Relaxed structures: Co3Ni2

In Co3Ni2, every Ni atom was replaced by Fe, Pd or Pt. Each began in the structure of Co3Ni2, and the atoms and the lattice relaxed within its symmetry.

Co3Pt2 (C2/m), held on the lattice of Co3Ni2, spin-polarized, relaxed in PBEsol (VASP):
{"group": "C2/m", "cell": {"a": 7.688, "b": 3.478, "c": 5.436, "beta": 134.52}, "sites": [["Co", "2a", 0, 0, 0], ["Co", "4i", 0.1072, 0.5, 0.8067], ["Pt", "4i", 0.2076, 0, 0.6163]]}
